Relaxed structures: TiCoSi4

In TiCoSi4, one Si atom in 16 (6-fold site) was replaced by Al, Ni or Ge. All runs used one cell of 24 atoms, in which the atoms and the lattice relaxed.

TiCoSi4 (R-3m), relaxed in PBEsol:
{"group": "R-3m", "cell": {"a": 3.607, "c": 22.819}, "sites": [["Co", "3a", 0, 0, 0], ["Si", "6c", 0, 0, 0.0991], ["Si", "6c", 0, 0, 0.3761], ["Ti", "3b", 0, 0, 0.5]]}

Al substituting for Si (6-fold site) in TiCoSi4 (R-3m), 1 in 16, relaxed in r2SCAN:
{"group": "R3m", "cell": {"a": 7.267, "c": 22.953}, "sites": [["Al", "3a", 0, 0, 0.1278], ["Co", "3a", 0, 0, 0.4986], ["Co", "9b", 0.0171, 0.5085, 0.5011], ["Si", "3a", 0, 0, 0.4004], ["Si", "3a", 0, 0, 0.5969], ["Si", "3a", 0, 0, 0.8836], ["Si", "9b", 0.0012, 0.5006, 0.8742], ["Si", "9b", 0.0017, 0.5009, 0.122], ["Si", "9b", 0.002, 0.501, 0.4014], ["Si", "9b", 0.1687, 0.3374, 0.9323], ["Ti", "3a", 0, 0, 0.0009], ["Ti", "9b", 0.1677, 0.3354, 0.3328]]}

Al substituting for Si (6-fold site) in TiCoSi4 (R-3m), 1 in 16, relaxed in PBEsol:
{"group": "R3m", "cell": {"a": 7.23, "c": 22.919}, "sites": [["Al", "3a", 0, 0, 0.1278], ["Co", "3a", 0, 0, 0.4986], ["Co", "9b", 0.0173, 0.5087, 0.5011], ["Si", "3a", 0, 0, 0.3998], ["Si", "3a", 0, 0, 0.5976], ["Si", "3a", 0, 0, 0.8836], ["Si", "9b", 0.0012, 0.5006, 0.8742], ["Si", "9b", 0.0017, 0.5009, 0.122], ["Si", "9b", 0.0018, 0.5009, 0.4008], ["Si", "9b", 0.1689, 0.3379, 0.933], ["Ti", "3a", 0, 0, 0.0007], ["Ti", "9b", 0.1677, 0.3353, 0.3329]]}

Ni substituting for Si (6-fold site) in TiCoSi4 (R-3m), 1 in 16, relaxed in r2SCAN:
{"group": "R3m", "cell": {"a": 7.212, "c": 23.024}, "sites": [["Co", "3a", 0, 0, 0.5003], ["Co", "9b", 0.1676, 0.3353, 0.8315], ["Ni", "3a", 0, 0, 0.8865], ["Si", "3a", 0, 0, 0.1242], ["Si", "3a", 0, 0, 0.4023], ["Si", "3a", 0, 0, 0.5985], ["Si", "9b", 0.0011, 0.5005, 0.8764], ["Si", "9b", 0.0013, 0.5006, 0.4005], ["Si", "9b", 0.0069, 0.5035, 0.5971], ["Si", "9b", 0.1676, 0.3352, 0.4574], ["Ti", "3a", 0, 0, 0.0012], ["Ti", "9b", 0.0033, 0.5017, 0.9994]]}

Ni substituting for Si (6-fold site) in TiCoSi4 (R-3m), 1 in 16, relaxed in PBEsol:
{"group": "R3m", "cell": {"a": 7.174, "c": 22.99}, "sites": [["Co", "3a", 0, 0, 0.5004], ["Co", "9b", 0.1679, 0.3358, 0.8315], ["Ni", "3a", 0, 0, 0.8856], ["Si", "3a", 0, 0, 0.1236], ["Si", "3a", 0, 0, 0.4018], ["Si", "3a", 0, 0, 0.5993], ["Si", "9b", 0.0013, 0.5006, 0.8766], ["Si", "9b", 0.0018, 0.5009, 0.3998], ["Si", "9b", 0.0087, 0.5044, 0.5976], ["Si", "9b", 0.1678, 0.3355, 0.4577], ["Ti", "3a", 0, 0, 0.0012], ["Ti", "9b", 0.0036, 0.5018, 0.9994]]}

Ge substituting for Si (6-fold site) in TiCoSi4 (R-3m), 1 in 16, relaxed in r2SCAN:
{"group": "R3m", "cell": {"a": 7.268, "c": 22.92}, "sites": [["Co", "3a", 0, 0, 0.5], ["Co", "9b", 0.1682, 0.3363, 0.8329], ["Ge", "3a", 0, 0, 0.8792], ["Si", "3a", 0, 0, 0.1235], ["Si", "3a", 0, 0, 0.4015], ["Si", "3a", 0, 0, 0.5984], ["Si", "9b", 0.001, 0.5005, 0.1231], ["Si", "9b", 0.1667, 0.3335, 0.7348], ["Si", "9b", 0.167, 0.3341, 0.209], ["Si", "9b", 0.1709, 0.3419, 0.9323], ["Ti", "3a", 0, 0, 0.0006], ["Ti", "9b", 0.1669, 0.3338, 0.3335]]}

Ge substituting for Si (6-fold site) in TiCoSi4 (R-3m), 1 in 16, relaxed in PBEsol:
{"group": "R3m", "cell": {"a": 7.234, "c": 22.873}, "sites": [["Co", "3a", 0, 0, 0.5], ["Co", "9b", 0.1681, 0.3363, 0.8329], ["Ge", "3a", 0, 0, 0.8791], ["Si", "3a", 0, 0, 0.1235], ["Si", "3a", 0, 0, 0.4008], ["Si", "3a", 0, 0, 0.599], ["Si", "9b", 0.0009, 0.5004, 0.1233], ["Si", "9b", 0.1668, 0.3336, 0.7342], ["Si", "9b", 0.167, 0.3341, 0.2089], ["Si", "9b", 0.1711, 0.3422, 0.9329], ["Ti", "3a", 0, 0, 0.0004], ["Ti", "9b", 0.1671, 0.3341, 0.3336]]}
